Computed properties of AuCu5Sn2 (I4/mmm)

This crystal was derived from AuCu5Ga2 (I4mm) by replacing Ga by Sn.

Method
We optimised the atoms and lattice with plane-wave r2SCAN, keeping the symmetry. For comparison we relaxed it with PBEsol and the machine-learned potential MACE-MPA-0.

Computing times, on virtual CPUs of a shared AMD EPYC server
Method | k-points | One run
r2SCAN | 10×10×10 | 85 s on 1 CPU
PBEsol | 10×10×10 | 69 s on 1 CPU
r2SCAN+SOC | 10×10×10 | 4.7 min on 16 CPUs
HSE06 | 8×8×8 | 57 s on 12 CPUs
MACE-MPA-0 | n/a | under 1 s on 1 CPU
One run is the wall time to compute the 8-atom cell from scratch, at fixed geometry with those k-points, plus any analysis of its bands, orbitals and charges, which differs between methods.

The resistivity is only the part that phonons cause in a perfect, ordered crystal, by the Boltzmann equation with harmonic phonons and no thermal expansion. In tests, half of 74 compounds measured 1.1 to 2 times r2SCAN's value, or 1.2 to 2.1 times PBEsol's, in part from their defects. A quarter measured more, carbides often several times as much, and a few about a third less than was computed. Spin-orbit coupling is left out, and can matter with Au: in tests with Ta, W, Re, Ir and Pt, leaving it out put the resistivity 4 to 36% low. The mean over directions is the inverse of the mean conductivity, and is near a polycrystal's value.

Structure
data_AuCu5Sn2
_symmetry_space_group_name_H-M 'I4/mmm'
_symmetry_Int_Tables_number 139
_cell_length_a 5.631
_cell_length_b 5.631
_cell_length_c 7.552
_cell_angle_alpha 90
_cell_angle_beta 90
_cell_angle_gamma 90
loop_
_atom_site_label
_atom_site_fract_x
_atom_site_fract_y
_atom_site_fract_z
Cu1 0 0 0.5
Cu2 0.25 0.25 0.25
Sn1 0 0.5 0
Au1 0 0 0

Properties
Property | r2SCAN | PBEsol | MACE-MPA-0
Formation energy (eV/atom) | 0.080 | 0.025 | 0.034
Volume per atom (Å³) | 14.96 | 14.71 | 15.39
Resistivity from phonons at 300 K (mean over directions), in μΩ cm | 9.24 | 9.15 | n/a
Bulk modulus (GPa) | n/a | 130 | 110

It has no band gap in r2SCAN. It has none in HSE06 either.

Stability
At 0 K, r2SCAN finds no imaginary vibration in a supercell of 64 atoms. In r2SCAN it is unstable against its elements.